Relaxed structures: SnGe3Br8

In SnGe3Br8, every Ge atom was replaced by Cd or Pb. Each began in the structure of SnGe3Br8, and the atoms and the lattice relaxed within its symmetry.

SnCd3Br8 (P-6m2), held on the lattice of SnGe3Br8, relaxed in rev-vdW-DF2 (Quantum ESPRESSO):
{"group": "P-6m2", "cell": {"a": 3.92, "c": 29.509}, "sites": [["Br", "2h", "1/3", "2/3", 0.0663], ["Br", "2h", "1/3", "2/3", 0.194], ["Br", "2h", "1/3", "2/3", 0.3113], ["Br", "2h", "1/3", "2/3", 0.4414], ["Cd", "1b", 0, 0, 0.5], ["Cd", "2g", 0, 0, 0.2527], ["Sn", "1a", 0, 0, 0]]}
